Relaxed structures: Se

The crystal structure of Se was changed from C2/c to P3121 or R-3. The composition was held, and the atoms and the lattice relaxed within each structure's symmetry.

Se (C2/c), relaxed in rev-vdW-DF2 (Quantum ESPRESSO):
{"group": "C2/c", "cell": {"a": 5.646, "b": 8.181, "c": 5.261, "beta": 108.61}, "sites": [["Se", "8f", 0.214, 0.1398, 0.8276]]}

Se (C2/c), relaxed in r2SCAN+D3(BJ) (VASP):
{"group": "C2/c", "cell": {"a": 5.68, "b": 8.055, "c": 5.41, "beta": 110.21}, "sites": [["Se", "8f", 0.2133, 0.1417, 0.83]]}

Se (R-3), relaxed in rev-vdW-DF2 (Quantum ESPRESSO) (doubtful):
{"group": "R-3", "cell": {"a": 11.002, "c": 4.598}, "sites": [["Se", "18f", 0.04, 0.8291, 0.1215]]}
